Relaxed structures: CoPtPdNi5

In CoPtPdNi5, a fraction x of the Co atoms was replaced by Mn. Every composition used one cell of 16 atoms with 2 of these sites, and the atoms and the lattice relaxed.

CoPtPdNi5 (P4/mmm), spin-polarized, relaxed in r2SCAN (VASP):
{"group": "P4/mmm", "cell": {"a": 3.727, "c": 6.84}, "sites": [["Co", "1b", 0, 0, 0.5], ["Ni", "1d", 0.5, 0.5, 0.5], ["Ni", "4i", 0, 0.5, 0.2711], ["Pd", "1c", 0.5, 0.5, 0], ["Pt", "1a", 0, 0, 0]]}

CoPtPdNi5 (P4/mmm), spin-polarized, relaxed in PBEsol (VASP):
{"group": "P4/mmm", "cell": {"a": 3.658, "c": 6.943}, "sites": [["Co", "1b", 0, 0, 0.5], ["Ni", "1d", 0.5, 0.5, 0.5], ["Ni", "4i", 0, 0.5, 0.2696], ["Pd", "1c", 0.5, 0.5, 0], ["Pt", "1a", 0, 0, 0]]}

MnCoPt2Pd2Ni10 (I4/mmm), spin-polarized, relaxed in PBEsol (VASP):
{"group": "I4/mmm", "cell": {"a": 5.182, "c": 13.968}, "sites": [["Co", "2b", 0, 0, 0.5], ["Mn", "2a", 0, 0, 0], ["Ni", "4c", 0, 0.5, 0], ["Ni", "16m", 0.246, 0.246, 0.3837], ["Pd", "4d", 0, 0.5, 0.25], ["Pt", "4e", 0, 0, 0.2459]]}

MnPtPdNi5 (P4/mmm), spin-polarized, relaxed in r2SCAN (VASP):
{"group": "P4/mmm", "cell": {"a": 3.713, "c": 7.088}, "sites": [["Mn", "1b", 0, 0, 0.5], ["Ni", "1d", 0.5, 0.5, 0.5], ["Ni", "4i", 0, 0.5, 0.2622], ["Pd", "1c", 0.5, 0.5, 0], ["Pt", "1a", 0, 0, 0]]}

MnPtPdNi5 (P4/mmm), spin-polarized, relaxed in PBEsol (VASP):
{"group": "P4/mmm", "cell": {"a": 3.668, "c": 7.016}, "sites": [["Mn", "1b", 0, 0, 0.5], ["Ni", "1d", 0.5, 0.5, 0.5], ["Ni", "4i", 0, 0.5, 0.2654], ["Pd", "1c", 0.5, 0.5, 0], ["Pt", "1a", 0, 0, 0]]}
